Computed properties of BeCd4Zn3Te8 (Pm)

The starting structure is that of ZnTe (P6_3mc), with 1/2 of the Zn replaced by Cd and 1/8 of the Zn replaced by Be in one ordered arrangement.

How was it computed?
LDA: plane-wave DFT (our DFT code), gave the structure
PBE0@PBE: hybrid DFT (GPAW), at the LDA geometry
PET-MAD-S 1.6: machine-learned potential, relaxed for itself

Computing times, on virtual CPUs of a shared Intel Xeon (Granite Rapids) server
Method | k-points | One run
LDA (our DFT code) | 4×6×2 | 3.3 min on 2 CPUs
r2SCAN (our DFT code) | 4×6×2 | 2.8 min on 2 CPUs
PBE0@PBE (GPAW) | 2×3×1 | not given
PET-MAD-S 1.6 | n/a | under 1 s on 1 CPU
One run is the wall time to compute the 16-atom cell from scratch, at fixed geometry with those k-points, plus any analysis of its bands, orbitals and charges, which differs between methods.

Spin-orbit coupling is left out of the properties listed below, though the crystal holds Te.

Where are the atoms?
The crystal is monoclinic (Pm). Its primitive cell in POSCAR format:
BeCd4Zn3Te8
1.0
0 -0.0419 7.5268
4.319 0 0
0 14.2874 -0.0002
Be Zn Cd Te
1 3 4 8
Direct
0.1669 0.5 0.0057
0.1697 0.5 0.4927
0.3269 0 0.2471
0.6598 0 0.498
0.8411 0.5 0.254
0.8429 0.5 0.7485
0.6655 0 0.9997
0.3278 0 0.7594
0.1776 0.5 0.1774
0.8324 0.5 0.4464
0.1747 0.5 0.6741
0.8666 0.5 0.942
0.652 0 0.1917
0.3305 0 0.4308
0.6601 0 0.6808
0.3055 0 0.9517

What does the calculation predict?
Property | Method and value
Band gap (eV) | LDA gives 0.94, PBE0@PBE gives 2.71
Formation energy (eV/atom) | LDA gives −0.339, PET-MAD-S 1.6 gives −0.542
Volume per atom (Å³) | LDA gives 29.03, PET-MAD-S 1.6 gives 30.87
Bulk modulus (GPa) | PET-MAD-S 1.6 gives 43

In LDA the gap is direct; the valence edge is mainly Te p; the conduction edge is mainly Zn s and Te s.

What is known of its stability?
At 0 K, PET-MAD-S 1.6 finds no imaginary vibration in a supercell of 32 atoms.